Relaxed structures: Ba4BiI5

Shear strain was applied to Ba4BiI5 between [010] and [001]. The strain is the decrease of the right angle between them, in hundredths of a radian. Indices refer to the conventional cell of the ordered crystal (Immm). Only the atoms relaxed in the strained cells.

Ba4BiI5 (Immm), +1.12% shear strain between [010] and [001], relaxed in r2SCAN (VASP):
{"group": "C2/m", "cell": {"a": 22.132, "b": 5.237, "c": 9.446, "beta": 114.62}, "sites": [["Ba", "4i", 0.0003, 0.5, 0.7562], ["Ba", "4i", 0.1787, 0, 0.1783], ["Bi", "2a", 0, 0, 0], ["I", "2c", 0, 0, 0.5], ["I", "4i", 0.1716, 0.5, 0.4245], ["I", "4i", 0.172, 0.5, 0.9175]]}

Ba4BiI5 (Immm), +1.12% shear strain between [010] and [001], relaxed in PBEsol (VASP):
{"group": "C2/m", "cell": {"a": 21.663, "b": 5.165, "c": 9.258, "beta": 114.66}, "sites": [["Ba", "4i", 0.0004, 0.5, 0.7547], ["Ba", "4i", 0.1802, 0, 0.1805], ["Bi", "2a", 0, 0, 0], ["I", "2c", 0, 0, 0.5], ["I", "4i", 0.1725, 0.5, 0.426], ["I", "4i", 0.1729, 0.5, 0.9198]]}

Ba4BiI5 (Immm), +2.25% shear strain between [010] and [001], relaxed in r2SCAN (VASP):
{"group": "C2/m", "cell": {"a": 22.036, "b": 5.237, "c": 9.447, "beta": 114.09}, "sites": [["Ba", "4i", 0.0006, 0.5, 0.7565], ["Ba", "4i", 0.1786, 0, 0.1777], ["Bi", "2a", 0, 0, 0], ["I", "2c", 0, 0, 0.5], ["I", "4i", 0.1715, 0.5, 0.4232], ["I", "4i", 0.1722, 0.5, 0.9169]]}

Ba4BiI5 (Immm), +2.25% shear strain between [010] and [001], relaxed in PBEsol (VASP):
{"group": "C2/m", "cell": {"a": 21.569, "b": 5.165, "c": 9.258, "beta": 114.12}, "sites": [["Ba", "4i", 0.0009, 0.5, 0.7552], ["Ba", "4i", 0.1802, 0, 0.1809], ["Bi", "2a", 0, 0, 0], ["I", "2c", 0, 0, 0.5], ["I", "4i", 0.1722, 0.5, 0.4259], ["I", "4i", 0.1732, 0.5, 0.9204]]}

Ba4BiI5 (Immm), +3.38% shear strain between [010] and [001], relaxed in r2SCAN (VASP):
{"group": "C2/m", "cell": {"a": 21.94, "b": 5.237, "c": 9.447, "beta": 113.55}, "sites": [["Ba", "4i", 0.0009, 0.5, 0.7567], ["Ba", "4i", 0.1784, 0, 0.1771], ["Bi", "2a", 0, 0, 0], ["I", "2c", 0, 0, 0.5], ["I", "4i", 0.1713, 0.5, 0.4219], ["I", "4i", 0.1723, 0.5, 0.9162]]}

Ba4BiI5 (Immm), +3.38% shear strain between [010] and [001], relaxed in PBEsol (VASP):
{"group": "C2/m", "cell": {"a": 21.475, "b": 5.165, "c": 9.259, "beta": 113.59}, "sites": [["Ba", "4i", 0.0013, 0.5, 0.7555], ["Ba", "4i", 0.1801, 0, 0.181], ["Bi", "2a", 0, 0, 0], ["I", "2c", 0, 0, 0.5], ["I", "4i", 0.1719, 0.5, 0.4257], ["I", "4i", 0.1734, 0.5, 0.9208]]}
